Computed properties of La2AuGe (Fm-3m)

This crystal was derived from La2ZnGe (Fm-3m) by replacing Zn by Au.

How was it computed?
We optimised the atoms and lattice with plane-wave r2SCAN in our DFT code, keeping the symmetry. For comparison we relaxed it with the hybrid HSE06 (our DFT code).

Computing times, on virtual CPUs of a shared AMD EPYC server
Method | k-points | One run
r2SCAN (our DFT code) | 8×8×8 | 20 s on 1 CPU
r2SCAN (VASP) | 8×8×8 | not given
mBEEF (VASP) | 8×8×8 | not given
MS2 (GPAW) | 8×8×8 | not given
HSE06 (our DFT code) | 7×7×7 | 30 s on 4 CPUs
HISS+SOC (our DFT code) | 7×7×7 | 91 s on 12 CPUs
One run is the wall time to compute the 4-atom cell from scratch, at fixed geometry with those k-points, plus any analysis of its bands, orbitals and charges, which differs between methods.

The plasma energy is the unscreened one, from the bands' slopes on the Fermi surface, which was sampled on a fine grid of its own, and not on the k-mesh. It is not the plasmon's energy, which is shifted by transitions between bands. Among metals that have been measured, Drude fits to optical data mostly come within 10% of such values for simple and noble metals. They are up to about 40% lower for transition metals and their compounds, and lower still for strongly correlated ones. Spin-orbit coupling can matter with Au: in tests on metals with 5d elements, it lowered the plasma energy by 5% typically and 17% at most. The product ρλ of resistivity and mean free path follows from the Fermi surface alone, which was sampled on a fine grid of its own, and not on the k-mesh. It assumes one mean free path λ for all electrons, and gives neither ρ nor λ by itself. The smaller it is, the less resistivity a thin film's or wire's surfaces add. As a guide to real films it is rough: among metals that have been measured, fits to resistivity against thickness match it for some, and are larger for most, at times tenfold. Spin-orbit coupling can matter with Au: in tests on W and Pt, it raised ρλ by 10 to 25%. HSE06 tends to make a metal's bands too wide and its moments too large, so a GGA is often nearer to measurement.

Where are the atoms?
The crystal is cubic (Fm-3m). Its primitive cell in extended XYZ format, in Å:
4
Lattice="0 3.7728 3.7728 3.7728 0 3.7728 3.7728 3.7728 0" pbc="T T T"
Au 0 0 0
Ge 3.773 3.773 3.773
La 1.886 1.886 1.886
La 5.659 5.659 5.659

What does the calculation predict?
Property | Method and value
Formation energy (eV/atom) | r2SCAN gives −0.828, HSE06 gives −0.794
Volume per atom (Å³) | r2SCAN gives 26.85, HSE06 gives 27.03
Drude plasma energy (mean over directions), in eV | r2SCAN gives 3.05
Resistivity times mean free path, ρλ (mean over directions), in 10⁻¹⁶ Ω m² | r2SCAN gives 13.8

It has no band gap in r2SCAN, and the states at the Fermi level are mainly La d. It has none in HSE06 or HISS+SOC either. r2SCAN in the program GPAW has no result, as it didn't converge within the allowed steps.

What is known of its stability?
At 0 K, PBEsol in our DFT code finds an imaginary vibration in a supercell of 32 atoms, which may only come from too few k-points, though HSE06 finds no imaginary vibration at the zone centre.